Relaxed structures: Na2ZrF6

In Na2ZrF6, a fraction x of the Na atoms was replaced by Li. Every composition used one cell of 9 atoms with 2 of these sites, and the atoms and the lattice relaxed.

Na2ZrF6 (P-31m), relaxed in vdW-DF3-opt2 (Quantum ESPRESSO):
{"group": "P-31m", "cell": {"a": 5.502, "c": 4.84}, "sites": [["F", "6k", 0, 0.3016, 0.2592], ["Na", "2c", "1/3", "2/3", 0], ["Zr", "1b", 0, 0, 0.5]]}

Na2ZrF6 (P-31m), relaxed in r2SCAN+D3(BJ) (our DFT code):
{"group": "P-31m", "cell": {"a": 5.426, "c": 4.803}, "sites": [["F", "6k", 0, 0.3044, 0.2579], ["Na", "2c", "1/3", "2/3", 0], ["Zr", "1b", 0, 0, 0.5]]}

NaLiZrF6 (P312), relaxed in r2SCAN (our DFT code):
{"group": "P312", "cell": {"a": 5.2, "c": 4.746}, "sites": [["F", "6l", 0.026, 0.3278, 0.2507], ["Li", "1c", "1/3", "2/3", 0], ["Na", "1e", "2/3", "1/3", 0], ["Zr", "1b", 0, 0, 0.5]]}

NaLiZrF6 (P312), relaxed in vdW-DF3-opt2 (Quantum ESPRESSO):
{"group": "P312", "cell": {"a": 5.234, "c": 4.766}, "sites": [["F", "6l", 0.0271, 0.3274, 0.2515], ["Li", "1c", "1/3", "2/3", 0], ["Na", "1e", "2/3", "1/3", 0], ["Zr", "1b", 0, 0, 0.5]]}

NaLiZrF6 (P312), relaxed in r2SCAN+D3(BJ) (our DFT code):
{"group": "P312", "cell": {"a": 5.171, "c": 4.73}, "sites": [["F", "6l", 0.0264, 0.3295, 0.2504], ["Li", "1c", "1/3", "2/3", 0], ["Na", "1e", "2/3", "1/3", 0], ["Zr", "1b", 0, 0, 0.5]]}

Li2ZrF6 (P-31m), relaxed in vdW-DF3-opt2 (Quantum ESPRESSO):
{"group": "P-31m", "cell": {"a": 4.978, "c": 4.656}, "sites": [["F", "6k", 0, 0.3298, 0.2437], ["Li", "2c", "1/3", "2/3", 0], ["Zr", "1b", 0, 0, 0.5]]}

Li2ZrF6 (P-31m), relaxed in r2SCAN+D3(BJ) (our DFT code):
{"group": "P-31m", "cell": {"a": 4.924, "c": 4.626}, "sites": [["F", "6k", 0, 0.3319, 0.2427], ["Li", "2c", "1/3", "2/3", 0], ["Zr", "1b", 0, 0, 0.5]]}
